Relaxed structures: Hf2Se3Te

In Hf2Se3Te, one Te atom in 8 (site 1 of 2) was replaced by P, As or Sb. All runs used one cell of 48 atoms, in which the atoms and the lattice relaxed.

P substituting for Te (site 1 of 2) in Hf2Se3Te (P3m1), 1 in 8, relaxed in r2SCAN+D3(BJ):
{"group": "P3m1", "cell": {"a": 7.57, "c": 25.422}, "sites": [["Hf", "1b", "1/3", "2/3", 0.0014], ["Hf", "1b", "1/3", "2/3", 0.2449], ["Hf", "1b", "1/3", "2/3", 0.5034], ["Hf", "1b", "1/3", "2/3", 0.7603], ["Hf", "3d", 0.3189, 0.1594, 0.5012], ["Hf", "3d", 0.3331, 0.1666, 0.2442], ["Hf", "3d", 0.3333, "1/6", 0.0014], ["Hf", "3d", 0.3334, 0.1667, 0.7604], ["P", "1a", 0, 0, 0.4452], ["Se", "1a", 0, 0, 0.1833], ["Se", "1a", 0, 0, 0.9406], ["Se", "1c", "2/3", "1/3", 0.0619], ["Se", "1c", "2/3", "1/3", 0.3046], ["Se", "1c", "2/3", "1/3", 0.5593], ["Se", "1c", "2/3", "1/3", 0.8193], ["Se", "3d", 0.0008, 0.5004, 0.1836], ["Se", "3d", 0.166, 0.332, 0.305], ["Se", "3d", 0.1667, 0.3333, 0.8192], ["Se", "3d", 0.1667, 0.3334, 0.0619], ["Se", "3d", 0.1693, 0.3385, 0.5628], ["Se", "3d", 0.5, 0.0001, 0.9406], ["Te", "1a", 0, 0, 0.687], ["Te", "3d", 0.0005, 0.5002, 0.4289], ["Te", "3d", 0.5002, 0.0004, 0.687]]}

P substituting for Te (site 1 of 2) in Hf2Se3Te (P3m1), 1 in 8, relaxed in rVV10:
{"group": "P3m1", "cell": {"a": 7.657, "c": 25.401}, "sites": [["Hf", "1b", "1/3", "2/3", 0.0015], ["Hf", "1b", "1/3", "2/3", 0.2449], ["Hf", "1b", "1/3", "2/3", 0.5033], ["Hf", "1b", "1/3", "2/3", 0.7604], ["Hf", "3d", 0.3182, 0.1591, 0.5008], ["Hf", "3d", 0.3331, 0.1665, 0.2441], ["Hf", "3d", 0.3333, 0.1667, 0.0016], ["Hf", "3d", 0.3334, 0.1667, 0.7607], ["P", "1a", 0, 0, 0.4441], ["Se", "1a", 0, 0, 0.1819], ["Se", "1a", 0, 0, 0.9395], ["Se", "1c", "2/3", "1/3", 0.0634], ["Se", "1c", "2/3", "1/3", 0.3057], ["Se", "1c", "2/3", "1/3", 0.5601], ["Se", "1c", "2/3", "1/3", 0.8207], ["Se", "3d", 0.001, 0.5005, 0.1824], ["Se", "3d", 0.1658, 0.3317, 0.3063], ["Se", "3d", 0.1667, 0.3333, 0.8206], ["Se", "3d", 0.1667, 0.3334, 0.0633], ["Se", "3d", 0.1693, 0.3385, 0.5638], ["Se", "3d", 0.5, 0.0001, 0.9395], ["Te", "1a", 0, 0, 0.6858], ["Te", "3d", 0.0004, 0.5002, 0.4274], ["Te", "3d", 0.5003, 0.0005, 0.6858]]}

As substituting for Te (site 1 of 2) in Hf2Se3Te (P3m1), 1 in 8, relaxed in r2SCAN+D3(BJ):
{"group": "P3m1", "cell": {"a": 7.576, "c": 25.42}, "sites": [["As", "1a", 0, 0, 0.4392], ["Hf", "1b", "1/3", "2/3", 0.0015], ["Hf", "1b", "1/3", "2/3", 0.2449], ["Hf", "1b", "1/3", "2/3", 0.5034], ["Hf", "1b", "1/3", "2/3", 0.7605], ["Hf", "3d", 0.3226, 0.1613, 0.5017], ["Hf", "3d", 0.3331, 0.1666, 0.2442], ["Hf", "3d", 0.3333, 0.1667, 0.0015], ["Hf", "3d", 0.3334, 0.1667, 0.7606], ["Se", "1a", 0, 0, 0.1834], ["Se", "1a", 0, 0, 0.9407], ["Se", "1c", "2/3", "1/3", 0.062], ["Se", "1c", "2/3", "1/3", 0.3046], ["Se", "1c", "2/3", "1/3", 0.5597], ["Se", "1c", "2/3", "1/3", 0.8194], ["Se", "3d", 0.0007, 0.5003, 0.1837], ["Se", "3d", 0.166, 0.3321, 0.3051], ["Se", "3d", 0.1667, 0.3333, 0.8194], ["Se", "3d", 0.1667, 0.3334, 0.062], ["Se", "3d", 0.1686, 0.3372, 0.5625], ["Se", "3d", 0.5, 0, 0.9407], ["Te", "1a", 0, 0, 0.6873], ["Te", "3d", 0.0007, 0.5003, 0.4291], ["Te", "3d", 0.5001, 0.0003, 0.6873]]}

As substituting for Te (site 1 of 2) in Hf2Se3Te (P3m1), 1 in 8, relaxed in rVV10:
{"group": "P3m1", "cell": {"a": 7.662, "c": 25.403}, "sites": [["As", "1a", 0, 0, 0.4373], ["Hf", "1b", "1/3", "2/3", 0.0016], ["Hf", "1b", "1/3", "2/3", 0.245], ["Hf", "1b", "1/3", "2/3", 0.5033], ["Hf", "1b", "1/3", "2/3", 0.7607], ["Hf", "3d", 0.3224, 0.1612, 0.5014], ["Hf", "3d", 0.3332, 0.1666, 0.2441], ["Hf", "3d", 0.3333, 0.1667, 0.0017], ["Hf", "3d", 0.3334, 0.1667, 0.7609], ["Se", "1a", 0, 0, 0.182], ["Se", "1a", 0, 0, 0.9397], ["Se", "1c", "2/3", "1/3", 0.0635], ["Se", "1c", "2/3", "1/3", 0.3057], ["Se", "1c", "2/3", "1/3", 0.5607], ["Se", "1c", "2/3", "1/3", 0.8208], ["Se", "3d", 0.0009, 0.5005, 0.1824], ["Se", "3d", 0.1658, 0.3317, 0.3063], ["Se", "3d", 0.1667, 0.3333, 0.8208], ["Se", "3d", 0.1667, 0.3334, 0.0634], ["Se", "3d", 0.1686, 0.3372, 0.5636], ["Se", "3d", 0.5, 0.0001, 0.9396], ["Te", "1a", 0, 0, 0.6861], ["Te", "3d", 0.0006, 0.5003, 0.4277], ["Te", "3d", 0.5002, 0.0003, 0.6861]]}

Sb substituting for Te (site 1 of 2) in Hf2Se3Te (P3m1), 1 in 8, relaxed in r2SCAN+D3(BJ):
{"group": "P3m1", "cell": {"a": 7.58, "c": 25.523}, "sites": [["Hf", "1b", "1/3", "2/3", 0.0013], ["Hf", "1b", "1/3", "2/3", 0.2436], ["Hf", "1b", "1/3", "2/3", 0.5039], ["Hf", "1b", "1/3", "2/3", 0.7615], ["Hf", "3d", 0.3304, 0.1652, 0.504], ["Hf", "3d", 0.3333, "1/6", 0.0014], ["Hf", "3d", 0.3333, 0.1667, 0.2432], ["Hf", "3d", 0.3334, 0.1667, 0.7615], ["Sb", "1a", 0, 0, 0.4274], ["Se", "1a", 0, 0, 0.1829], ["Se", "1a", 0, 0, 0.9409], ["Se", "1c", "2/3", "1/3", 0.0616], ["Se", "1c", "2/3", "1/3", 0.3037], ["Se", "1c", "2/3", "1/3", 0.5619], ["Se", "1c", "2/3", "1/3", 0.8199], ["Se", "3d", 0, 0.5, 0.9409], ["Se", "3d", 0.0002, 0.5001, 0.1829], ["Se", "3d", 0.1664, 0.3328, 0.3037], ["Se", "3d", 0.1666, 0.3333, 0.82], ["Se", "3d", "1/6", 0.3333, 0.0616], ["Se", "3d", 0.1675, 0.3351, 0.5628], ["Te", "1a", 0, 0, 0.6885], ["Te", "3d", 0.0007, 0.5004, 0.4305], ["Te", "3d", 0.5, 0, 0.6885]]}

Sb substituting for Te (site 1 of 2) in Hf2Se3Te (P3m1), 1 in 8, relaxed in rVV10:
{"group": "P3m1", "cell": {"a": 7.663, "c": 25.534}, "sites": [["Hf", "1b", "1/3", "2/3", 0.0014], ["Hf", "1b", "1/3", "2/3", 0.2433], ["Hf", "1b", "1/3", "2/3", 0.504], ["Hf", "1b", "1/3", "2/3", 0.7619], ["Hf", "3d", 0.3305, 0.1653, 0.5042], ["Hf", "3d", 0.3333, 0.1667, 0.0014], ["Hf", "3d", 0.3334, 0.1667, 0.7619], ["Hf", "3d", 0.3335, 0.1667, 0.2427], ["Sb", "1a", 0, 0, 0.4257], ["Se", "1a", 0, 0, 0.1813], ["Se", "1a", 0, 0, 0.9398], ["Se", "1c", "2/3", "1/3", 0.0629], ["Se", "1c", "2/3", "1/3", 0.3045], ["Se", "1c", "2/3", "1/3", 0.5633], ["Se", "1c", "2/3", "1/3", 0.8215], ["Se", "3d", 0, 0.5, 0.9398], ["Se", "3d", 0.0003, 0.5002, 0.1813], ["Se", "3d", 0.1663, 0.3326, 0.3045], ["Se", "3d", 0.1666, 0.3333, 0.8215], ["Se", "3d", 0.1667, 0.3333, 0.0629], ["Se", "3d", 0.1675, 0.3351, 0.564], ["Te", "1a", 0, 0, 0.6876], ["Te", "3d", 0, 0.5, 0.6876], ["Te", "3d", 0.0004, 0.5002, 0.4292]]}
